Relaxed structures: K3LaBr6

In K3LaBr6, every Br atom was replaced by Cl or I. Each began in the structure of K3LaBr6, and the atoms and the lattice relaxed within its symmetry.

K3LaBr6 (Fm-3m), unstable to distortion according to a learned potential, relaxed in PBEsol (VASP):
{"group": "Fm-3m", "cell": {"a": 11.881}, "sites": [["Br", "24e", 0, 0, 0.2424], ["K", "4b", 0, 0, 0.5], ["K", "8c", 0.25, 0.25, 0.25], ["La", "4a", 0, 0, 0]]}

K3LaBr6 (Fm-3m), unstable to distortion according to a learned potential, relaxed in vdW-DF-cx (SIESTA):
{"group": "Fm-3m", "cell": {"a": 11.925}, "sites": [["Br", "24e", 0, 0, 0.2431], ["K", "4b", 0, 0, 0.5], ["K", "8c", 0.25, 0.25, 0.25], ["La", "4a", 0, 0, 0]]}

K3LaCl6 (Fm-3m), unstable to distortion according to a learned potential, relaxed in r2SCAN (VASP):
{"group": "Fm-3m", "cell": {"a": 11.391}, "sites": [["Cl", "24e", 0, 0, 0.2419], ["K", "4b", 0, 0, 0.5], ["K", "8c", 0.25, 0.25, 0.25], ["La", "4a", 0, 0, 0]]}

K3LaCl6 (Fm-3m), unstable to distortion according to a learned potential, relaxed in PBEsol (VASP):
{"group": "Fm-3m", "cell": {"a": 11.309}, "sites": [["Cl", "24e", 0, 0, 0.2416], ["K", "4b", 0, 0, 0.5], ["K", "8c", 0.25, 0.25, 0.25], ["La", "4a", 0, 0, 0]]}

K3LaCl6 (Fm-3m), unstable to distortion according to a learned potential, relaxed in vdW-DF-cx (SIESTA):
{"group": "Fm-3m", "cell": {"a": 11.372}, "sites": [["Cl", "24e", 0, 0, 0.2422], ["K", "4b", 0, 0, 0.5], ["K", "8c", 0.25, 0.25, 0.25], ["La", "4a", 0, 0, 0]]}

K3LaI6 (Fm-3m), unstable to distortion according to a learned potential, relaxed in PBEsol (VASP):
{"group": "Fm-3m", "cell": {"a": 12.742}, "sites": [["I", "24e", 0, 0, 0.2431], ["K", "4b", 0, 0, 0.5], ["K", "8c", 0.25, 0.25, 0.25], ["La", "4a", 0, 0, 0]]}

K3LaI6 (Fm-3m), unstable to distortion according to a learned potential, relaxed in vdW-DF-cx (SIESTA):
{"group": "Fm-3m", "cell": {"a": 12.759}, "sites": [["I", "24e", 0, 0, 0.2441], ["K", "4b", 0, 0, 0.5], ["K", "8c", 0.25, 0.25, 0.25], ["La", "4a", 0, 0, 0]]}

K3LaI6 (Fm-3m), held on the lattice of K3LaBr6, relaxed in r2SCAN (VASP):
{"group": "Fm-3m", "cell": {"a": 11.99}, "sites": [["I", "24e", 0, 0, 0.2499], ["K", "4b", 0, 0, 0.5], ["K", "8c", 0.25, 0.25, 0.25], ["La", "4a", 0, 0, 0]]}

K3LaI6 (Fm-3m), held on the lattice of K3LaBr6, relaxed in PBEsol (VASP):
{"group": "Fm-3m", "cell": {"a": 11.881}, "sites": [["I", "24e", 0, 0, 0.25], ["K", "4b", 0, 0, 0.5], ["K", "8c", 0.25, 0.25, 0.25], ["La", "4a", 0, 0, 0]]}

K3LaI6 (Fm-3m), held on the lattice of K3LaBr6, relaxed in vdW-DF-cx (SIESTA):
{"group": "Fm-3m", "cell": {"a": 11.925}, "sites": [["I", "24e", 0, 0, 0.2506], ["K", "4b", 0, 0, 0.5], ["K", "8c", 0.25, 0.25, 0.25], ["La", "4a", 0, 0, 0]]}
